Relaxed structures: Mg2CdZn2O5

One point defect at a time was put into Mg2CdZn2O5: Cd-on-Mg antisite (site 2 of 2); Cd-on-Zn antisite (site 1 of 2); Zn interstitial. The perfect cell has 30 atoms. Its lattice was held, and the atoms relaxed.

Mg2CdZn2O5 (R3m), relaxed in PBE (VASP):
{"group": "R3m", "cell": {"a": 3.323, "c": 41.228}, "sites": [["Cd", "3a", 0, 0, 0.0018], ["Mg", "3a", 0, 0, 0.4038], ["Mg", "3a", 0, 0, 0.5956], ["O", "3a", 0, 0, 0.0559], ["O", "3a", 0, 0, 0.2475], ["O", "3a", 0, 0, 0.4519], ["O", "3a", 0, 0, 0.6434], ["O", "3a", 0, 0, 0.8499], ["Zn", "3a", 0, 0, 0.1992], ["Zn", "3a", 0, 0, 0.8015]]}

A neutral Cd-on-Mg antisite (site 2 of 2) in Mg2CdZn2O5 (R3m), 30-atom cell, relaxed in PBE (VASP):
30
Lattice="-4.9841 -2.8776 0 4.9841 -2.8776 0 1.6614 0.9592 13.7426" pbc="T T T"
Cd -4.974 -2.872 0.022
Cd -1.66 -2.894 0.022
Cd 1.648 -2.869 0.022
O -1.661 -3.061 2.226
O 1.503 -2.786 2.226
O 0.159 0.092 2.225
Mg 0 -3.837 2.913
Cd -1.661 -0.959 2.885
Mg 1.662 -0.959 2.913
O 0.001 -3.837 4.9
O 1.662 -0.959 4.9
O -1.661 -0.959 5.086
Zn -3.349 -1.934 5.602
Zn 0.028 -1.934 5.602
Zn 3.323 -1.886 5.602
O -3.334 -1.925 7.585
O 0.013 -1.927 7.585
O 3.322 -1.903 7.585
Zn -1.661 -2.866 8.227
Zn 1.672 -2.883 8.227
Zn -0.01 -0.006 8.221
O -1.662 -2.875 10.209
O 1.664 -2.879 10.209
O -0.003 -0.002 10.199
Mg 0 -3.84 10.793
Mg -1.659 -0.958 10.802
Mg 1.658 -0.958 10.793
O -0.001 -3.854 12.748
O 1.646 -0.951 12.748
O -1.648 -0.951 12.755

A neutral Cd-on-Zn antisite (site 1 of 2) in Mg2CdZn2O5 (R3m), 30-atom cell, relaxed in PBE (VASP):
30
Lattice="-4.9841 -2.8776 0 4.9841 -2.8776 0 1.6614 0.9592 13.7426" pbc="T T T"
Cd -1.676 -2.886 0.078
Cd 1.661 -2.861 0.093
Cd 0.014 -0.008 0.093
O -1.662 -2.878 2.292
O 1.662 -2.876 2.311
O 0.002 0 2.311
Mg -0.005 -3.833 2.885
Mg -1.661 -0.965 2.885
Mg 1.667 -0.956 2.89
O -0.021 -3.825 4.857
O -1.661 -0.984 4.857
O 1.683 -0.947 4.86
Zn 1.637 -4.781 5.507
Zn 0.024 -1.904 5.506
Zn 3.323 -1.947 5.507
O 1.515 -4.712 7.479
O 3.323 -2.087 7.479
O 0.145 -1.835 7.479
Cd -1.662 -2.878 8.17
Zn 1.661 -2.878 8.231
Zn 0 -0.001 8.231
O 1.661 -2.877 10.224
O 0 -0.001 10.224
O -1.661 -2.877 10.365
Mg 0.012 -3.845 10.859
Mg 3.322 -3.822 10.859
Mg 1.65 -0.966 10.859
O 0.017 -3.852 12.815
O 3.318 -3.815 12.815
O 1.648 -0.967 12.815

A neutral Zn interstitial in Mg2CdZn2O5 (R3m), 30-atom cell, relaxed in PBE (VASP):
31
Lattice="-4.9841 -2.8776 0 4.9841 -2.8776 0 1.6614 0.9592 13.7426" pbc="T T T"
Zn -3.343 -1.93 1.56
O 1.652 -3.001 2.575
O -1.773 -2.824 2.575
O 0.101 0.059 2.591
Mg -0.139 -3.763 3.141
Mg 1.656 -1.117 3.141
Mg -1.536 -0.887 3.12
O -1.644 -0.949 5.043
O -0.024 -3.824 5.065
O 1.66 -0.986 5.065
Zn -3.321 -1.917 5.57
Zn -0.009 -1.915 5.663
Zn 3.321 -1.928 5.663
O -3.305 -1.908 7.536
O -0.02 -1.908 7.604
O 3.322 -1.941 7.604
Zn -1.676 -2.902 8.148
Zn 1.633 -2.878 8.148
Zn 0.04 0.023 8.147
O -1.666 -2.91 10.098
O 1.631 -2.866 10.098
O 0.041 0.024 10.096
Mg -1.653 -0.955 10.483
Mg -0.004 -3.833 10.681
Mg 1.662 -0.965 10.681
O -1.633 -0.943 12.364
O 0 -3.826 12.638
O 1.67 -0.964 12.638
Cd 3.333 -1.976 13.534
Cd -3.254 -1.879 13.486
Cd -0.045 -1.881 13.534
